Relaxed structures: CoS2Cl2

Films of CoS2Cl2 with (001) faces were cut to different thicknesses. Each has the bulk's composition, and bare surfaces. Indices refer to the conventional cell of the ordered crystal (C2/m). The in-plane lattice was held at the bulk's, and all atoms relaxed.

The (001) surface of CoS2Cl2 (C2/m), 7.0 Å film, relaxed in r2SCAN:
10
Lattice="5.8549 -0.0056 0 -2.9035 5.0843 0 0 0 19.0391" pbc="T T F"
S 1.025 1.764 6.5
Cl 3.688 2.75 8.226
Cl 0.563 4.566 8.226
S 0.787 1.354 8.354
Co 2.652 1.235 9.52
Co -0.24 2.916 9.52
S 1.625 2.797 10.686
Cl 4.579 1.396 10.813
Cl -1.054 4.669 10.813
S 1.387 2.386 12.539

The (001) surface of CoS2Cl2 (C2/m), 7.0 Å film, relaxed in PBEsol:
10
Lattice="5.7645 0.0001 0 -2.8537 5.0085 0 0 0 19.0391" pbc="T T F"
S 1.07 1.842 6.509
Cl 3.629 2.712 8.241
Cl 0.56 4.495 8.241
S 0.787 1.354 8.346
Co 2.605 1.224 9.52
Co -0.227 2.87 9.52
S 1.592 2.74 10.693
Cl 4.515 1.382 10.798
Cl -1.035 4.607 10.798
S 1.308 2.251 12.53

The (001) surface of CoS2Cl2 (C2/m), 7.0 Å film, relaxed in r2SCAN+rVV10:
10
Lattice="5.8015 -0.0089 0 -2.8799 5.0362 0 0 0 19.0391" pbc="T T F"
S 0.998 1.717 6.498
Cl 3.648 2.734 8.221
Cl 0.569 4.523 8.221
S 0.769 1.323 8.357
Co 2.628 1.221 9.52
Co -0.241 2.888 9.52
S 1.619 2.786 10.682
Cl 4.541 1.366 10.818
Cl -1.061 4.622 10.818
S 1.39 2.392 12.541

The (001) surface of CoS2Cl2 (C2/m), 13.9 Å film, relaxed in r2SCAN:
20
Lattice="5.8549 -0.0056 0 -2.9035 5.0843 0 0 0 26.0037" pbc="T T F"
S 0.967 1.664 6.469
Cl 3.692 2.761 8.224
Cl 0.571 4.575 8.224
S 0.776 1.335 8.342
Co 2.644 1.227 9.495
Co -0.243 2.905 9.495
S 1.68 2.891 10.615
Cl 4.581 1.411 10.814
Cl -1.042 4.678 10.814
S 1.333 2.294 12.536
S 2.285 3.932 13.468
Cl 4.66 1.548 15.189
Cl -0.963 4.815 15.189
S 1.938 3.335 15.388
Co 3.861 3.321 16.509
Co 0.974 4.999 16.509
S 2.842 4.891 17.661
Cl 3.047 1.651 17.78
Cl -0.074 3.465 17.78
S 2.651 4.562 19.535

The (001) surface of CoS2Cl2 (C2/m), 13.9 Å film, relaxed in PBEsol:
20
Lattice="5.7645 0.0001 0 -2.8537 5.0085 0 0 0 26.0037" pbc="T T F"
S 1.029 1.771 6.5
Cl 3.654 2.759 8.265
Cl 0.588 4.541 8.265
S 0.79 1.359 8.36
Co 2.614 1.247 9.516
Co -0.211 2.888 9.516
S 1.672 2.877 10.617
Cl 4.538 1.432 10.83
Cl -1.003 4.651 10.83
S 1.308 2.251 12.542
S 2.26 3.889 13.462
Cl 4.571 1.489 15.173
Cl -0.969 4.709 15.173
S 1.896 3.263 15.387
Co 3.779 3.252 16.488
Co 0.955 4.893 16.488
S 2.779 4.781 17.644
Cl 2.98 1.6 17.739
Cl -0.086 3.381 17.739
S 2.539 4.369 19.504

The (001) surface of CoS2Cl2 (C2/m), 13.9 Å film, relaxed in r2SCAN+rVV10:
20
Lattice="5.8015 -0.0089 0 -2.8799 5.0362 0 0 0 26.0037" pbc="T T F"
S 0.908 1.562 6.503
Cl 3.624 2.698 8.252
Cl 0.55 4.484 8.252
S 0.728 1.253 8.381
Co 2.594 1.166 9.528
Co -0.271 2.831 9.528
S 1.646 2.832 10.634
Cl 4.513 1.342 10.859
Cl -1.069 4.585 10.859
S 1.309 2.253 12.561
S 2.272 3.91 13.443
Cl 4.65 1.578 15.145
Cl -0.931 4.821 15.145
S 1.936 3.331 15.37
Co 3.853 3.332 16.476
Co 0.987 4.997 16.476
S 2.854 4.911 17.622
Cl 3.031 1.679 17.752
Cl -0.042 3.465 17.752
S 2.674 4.601 19.501

The (001) surface of CoS2Cl2 (C2/m), 20.9 Å film, relaxed in r2SCAN:
30
Lattice="5.8549 -0.0056 0 -2.9035 5.0843 0 0 0 32.9683" pbc="T T F"
S 0.969 1.667 6.431
Cl 3.692 2.761 8.188
Cl 0.571 4.574 8.188
S 0.778 1.339 8.305
Co 2.644 1.227 9.46
Co -0.243 2.905 9.46
S 1.677 2.887 10.585
Cl 4.58 1.408 10.776
Cl -1.044 4.676 10.776
S 1.326 2.282 12.501
S 2.278 3.92 13.445
Cl 4.668 1.564 15.193
Cl -0.952 4.83 15.193
S 1.933 3.327 15.363
Co 3.852 3.314 16.484
Co 0.972 4.987 16.484
S 2.891 4.974 17.605
Cl 3.06 1.653 17.776
Cl -0.079 3.477 17.776
S 2.546 4.382 19.524
S 0.547 0.94 20.468
Cl 3.148 1.809 22.192
Cl 0.014 3.631 22.192
S 0.195 0.336 22.384
Co 2.116 0.318 23.509
Co -0.771 1.995 23.509
S 1.095 1.884 24.664
Cl 4.036 0.456 24.78
Cl -1.602 3.732 24.78
S 0.904 1.556 26.537

The (001) surface of CoS2Cl2 (C2/m), 20.9 Å film, relaxed in PBEsol:
30
Lattice="5.7645 0.0001 0 -2.8537 5.0085 0 0 0 32.9683" pbc="T T F"
S 1.017 1.75 6.499
Cl 3.644 2.742 8.266
Cl 0.578 4.523 8.266
S 0.783 1.347 8.361
Co 2.604 1.231 9.517
Co -0.22 2.872 9.517
S 1.662 2.861 10.621
Cl 4.528 1.411 10.829
Cl -1.015 4.632 10.829
S 1.3 2.237 12.544
S 2.254 3.879 13.464
Cl 4.599 1.543 15.205
Cl -0.936 4.76 15.205
S 1.903 3.274 15.395
Co 3.785 3.276 16.484
Co 0.972 4.911 16.484
S 2.855 4.912 17.573
Cl 3.013 1.635 17.764
Cl -0.071 3.427 17.764
S 2.504 4.308 19.505
S 0.547 0.941 20.424
Cl 3.084 1.767 22.14
Cl 0.008 3.554 22.14
S 0.185 0.318 22.347
Co 2.067 0.307 23.451
Co -0.757 1.948 23.451
S 1.064 1.831 24.607
Cl 3.968 0.437 24.703
Cl -1.585 3.663 24.703
S 0.83 1.428 26.469

The (001) surface of CoS2Cl2 (C2/m), 20.9 Å film, relaxed in r2SCAN+rVV10:
30
Lattice="5.8015 -0.0089 0 -2.8799 5.0362 0 0 0 32.9683" pbc="T T F"
S 0.855 1.471 6.516
Cl 3.573 2.612 8.265
Cl 0.501 4.398 8.265
S 0.678 1.167 8.396
Co 2.545 1.08 9.542
Co -0.321 2.746 9.542
S 1.595 2.745 10.648
Cl 4.462 1.255 10.872
Cl -1.119 4.498 10.872
S 1.26 2.168 12.575
S 2.226 3.83 13.455
Cl 4.629 1.544 15.179
Cl -0.95 4.786 15.179
S 1.9 3.269 15.385
Co 3.817 3.278 16.484
Co 0.958 4.939 16.484
S 2.876 4.948 17.583
Cl 3.026 1.637 17.789
Cl -0.076 3.44 17.789
S 2.55 4.387 19.513
S 0.594 1.022 20.393
Cl 3.193 1.926 22.096
Cl 0.093 3.728 22.096
S 0.259 0.445 22.32
Co 2.175 0.445 23.426
Co -0.691 2.11 23.426
S 1.176 2.023 24.572
Cl 4.082 0.569 24.703
Cl -1.527 3.829 24.703
S 0.999 1.719 26.452
